VMnRuZn (F-43m)

The starting structure is a calculated one from the Open Quantum Materials Database.

r2SCAN: meta-GGA DFT (our DFT code), gave the structure
MACE-MPA-0: machine-learned potential, relaxed for itself

Computing times, on virtual CPUs of a shared AMD EPYC server
Method | k-points | One run
r2SCAN (our DFT code) | 11×11×11 | 52 s on 1 CPU
r2SCAN (VASP) | 11×11×11 | not given
r2SCAN+rVV10 (our DFT code) | 11×11×11 | 30 s on 1 CPU
MACE-MPA-0 | n/a | under 1 s on 1 CPU
PBEsol+DMFT (w2dynamics) | 10×10×10 | not given
One run is the wall time to compute the 4-atom cell from scratch, at fixed geometry with those k-points, plus any analysis of its bands, orbitals and charges, which differs between methods. DMFT's k-points and times are for primitive cells, which can have fewer atoms, and one run covers its bands and all the iterations of its loop.

r2SCAN tends to overstate a metal's moments. The formation energy's elemental references include antiferromagnetic fcc Mn. Bulk VMnRuZn was computed with parallel spins. At its relaxed geometry under PBEsol, one antiparallel start ends about 30 meV per magnetic atom higher, and no other order was tried. That test may not hold for r2SCAN, which finds much larger moments.

Property | Method and value
Formation energy (eV/atom) | MACE-MPA-0 gives −0.139
Volume per atom (Å³) | MACE-MPA-0 gives 13.40
Bulk modulus (GPa) | MACE-MPA-0 gives 158

The hybrid HSE06 in our DFT code has no result, as its electronic state failed the program's own checks. Dynamical mean-field theory (PBEsol+DMFT in w2dynamics; U = 6 eV and J = 0.76 eV on Mn d; U = 4.7 eV and J = 0.62 eV on Ru d; U = 4.9 eV and J = 0.64 eV on V d) describes the paramagnet at 600 K. Such results depend on U and J. The paramagnet is a metal whose carriers scatter strongly off the large moments of Mn, so no mass enhancement is given. It has unscreened d moments of up to 2.5 μB.

At 0 K, PBEsol in our DFT code finds no imaginary vibration at the zone centre.

The crystal is cubic (F-43m). Its primitive cell in POSCAR format:
VMnRuZn
1.0
0 2.9889 2.9889
2.9889 0 2.9889
2.9889 2.9889 0
V Mn Zn Ru
1 1 1 1
Direct
0 0 0
0.75 0.75 0.75
0.5 0.5 0.5
0.25 0.25 0.25